Relaxed structures: TiNiCo2

Hydrostatic pressure was applied to TiNiCo2. The atoms and the lattice relaxed at each pressure.

TiNiCo2 (P4/mmm), spin-polarized, relaxed in AM05 (Quantum ESPRESSO):
{"group": "P4/mmm", "cell": {"a": 3.548, "c": 3.526}, "sites": [["Co", "2e", 0, 0.5, 0.5], ["Ni", "1c", 0.5, 0.5, 0], ["Ti", "1a", 0, 0, 0]]}

TiNiCo2 (P4/mmm), spin-polarized, relaxed in rMS-RPBEl (VASP):
{"group": "P4/mmm", "cell": {"a": 3.548, "c": 3.682}, "sites": [["Co", "2e", 0, 0.5, 0.5], ["Ni", "1c", 0.5, 0.5, 0], ["Ti", "1a", 0, 0, 0]]}

TiNiCo2 (P4/mmm), spin-polarized, relaxed in SCAN (VASP) (doubtful):
{"group": "P4/mmm", "cell": {"a": 3.497, "c": 3.767}, "sites": [["Co", "2e", 0, 0.5, 0.5], ["Ni", "1c", 0.5, 0.5, 0], ["Ti", "1a", 0, 0, 0]]}

TiNiCo2 (P4/mmm), at 2.5 GPa, spin-polarized, relaxed in PBEsol (VASP):
{"group": "P4/mmm", "cell": {"a": 3.536, "c": 3.524}, "sites": [["Co", "2e", 0, 0.5, 0.5], ["Ni", "1c", 0.5, 0.5, 0], ["Ti", "1a", 0, 0, 0]]}

TiNiCo2 (P4/mmm), at 2.5 GPa, spin-polarized, relaxed in AM05 (Quantum ESPRESSO):
{"group": "P4/mmm", "cell": {"a": 3.536, "c": 3.511}, "sites": [["Co", "2e", 0, 0.5, 0.5], ["Ni", "1c", 0.5, 0.5, 0], ["Ti", "1a", 0, 0, 0]]}

TiNiCo2 (P4/mmm), at 2.5 GPa, spin-polarized, relaxed in rMS-RPBEl (VASP):
{"group": "P4/mmm", "cell": {"a": 3.535, "c": 3.658}, "sites": [["Co", "2e", 0, 0.5, 0.5], ["Ni", "1c", 0.5, 0.5, 0], ["Ti", "1a", 0, 0, 0]]}

TiNiCo2 (P4/mmm), at 2.5 GPa, spin-polarized, relaxed in SCAN (VASP) (doubtful):
{"group": "P4/mmm", "cell": {"a": 3.487, "c": 3.743}, "sites": [["Co", "2e", 0, 0.5, 0.5], ["Ni", "1c", 0.5, 0.5, 0], ["Ti", "1a", 0, 0, 0]]}

TiNiCo2 (P4/mmm), at 5 GPa, spin-polarized, relaxed in PBEsol (VASP):
{"group": "P4/mmm", "cell": {"a": 3.524, "c": 3.509}, "sites": [["Co", "2e", 0, 0.5, 0.5], ["Ni", "1c", 0.5, 0.5, 0], ["Ti", "1a", 0, 0, 0]]}

TiNiCo2 (P4/mmm), at 5 GPa, spin-polarized, relaxed in AM05 (Quantum ESPRESSO):
{"group": "P4/mmm", "cell": {"a": 3.524, "c": 3.495}, "sites": [["Co", "2e", 0, 0.5, 0.5], ["Ni", "1c", 0.5, 0.5, 0], ["Ti", "1a", 0, 0, 0]]}

TiNiCo2 (P4/mmm), at 5 GPa, spin-polarized, relaxed in rMS-RPBEl (VASP):
{"group": "P4/mmm", "cell": {"a": 3.525, "c": 3.634}, "sites": [["Co", "2e", 0, 0.5, 0.5], ["Ni", "1c", 0.5, 0.5, 0], ["Ti", "1a", 0, 0, 0]]}

TiNiCo2 (P4/mmm), at 5 GPa, spin-polarized, relaxed in SCAN (VASP) (doubtful):
{"group": "P4/mmm", "cell": {"a": 3.478, "c": 3.718}, "sites": [["Co", "2e", 0, 0.5, 0.5], ["Ni", "1c", 0.5, 0.5, 0], ["Ti", "1a", 0, 0, 0]]}

TiNiCo2 (P4/mmm), at 7.5 GPa, spin-polarized, relaxed in PBEsol (VASP):
{"group": "P4/mmm", "cell": {"a": 3.513, "c": 3.494}, "sites": [["Co", "2e", 0, 0.5, 0.5], ["Ni", "1c", 0.5, 0.5, 0], ["Ti", "1a", 0, 0, 0]]}

TiNiCo2 (P4/mmm), at 7.5 GPa, spin-polarized, relaxed in AM05 (Quantum ESPRESSO):
{"group": "P4/mmm", "cell": {"a": 3.514, "c": 3.48}, "sites": [["Co", "2e", 0, 0.5, 0.5], ["Ni", "1c", 0.5, 0.5, 0], ["Ti", "1a", 0, 0, 0]]}

TiNiCo2 (P4/mmm), at 7.5 GPa, spin-polarized, relaxed in rMS-RPBEl (VASP):
{"group": "P4/mmm", "cell": {"a": 3.515, "c": 3.611}, "sites": [["Co", "2e", 0, 0.5, 0.5], ["Ni", "1c", 0.5, 0.5, 0], ["Ti", "1a", 0, 0, 0]]}

TiNiCo2 (P4/mmm), at 7.5 GPa, spin-polarized, relaxed in SCAN (VASP) (doubtful):
{"group": "P4/mmm", "cell": {"a": 3.471, "c": 3.693}, "sites": [["Co", "2e", 0, 0.5, 0.5], ["Ni", "1c", 0.5, 0.5, 0], ["Ti", "1a", 0, 0, 0]]}
